Ti7C2N5 (C2/m)

The starting structure is that of TiN (Fm-3m), with 2/7 of the N replaced by C in one ordered arrangement.

Method
PBEsol: plane-wave DFT (VASP), gave the structure
PET-OMat-S: machine-learned potential, relaxed for itself

Computing times, on virtual CPUs of a shared server
Method | k-points | One run
PBEsol (VASP) | 9×9×5 | 3.8 min on 6 CPUs
PET-OMat-S | n/a | under 1 s on 1 CPU
One run is the wall time to compute the 14-atom cell from scratch, at fixed geometry with those k-points, plus any analysis of its bands, orbitals and charges, which differs between methods.

The density of states is a broadened average over interpolated bands, and can be 20% or more from the value at the Fermi level itself. The formation energy's elemental references include diamond-cubic C. The k-mesh alone can make changes of about 3% in the density of states, so its trend here is hardly resolved.

Structure
The crystal is monoclinic, C2/m (No. 12), with a = 9.483 Å, b = 4.221 Å, c = 6.689 Å, β = 98.1°. Its sites are C 4i (0.072, 0, 0.714); N 4i (0.215, 0, 0.142), 2b (0, 1/2, 0), 4i (0.357, 0, 0.572); Ti 2a (0, 0, 0), 4i (0.717, 0, 0.146), 4i (0.427, 0, 0.285), 4i (0.141, 0, 0.428).

Properties
Method | Formation energy (eV/atom) | Volume per atom (Å³) | Bulk modulus (GPa) | Density of states within 0.4 eV of E_F (states/eV per atom)
PBEsol | −1.688 | 9.47 | n/a | 0.35
PET-OMat-S | −1.549 | 9.78 | 258 | n/a

It has no band gap in PBEsol, and the states at the Fermi level are mainly Ti d.

Stability
At 0 K, PET-OMat-S finds no imaginary vibration in a supercell of 56 atoms.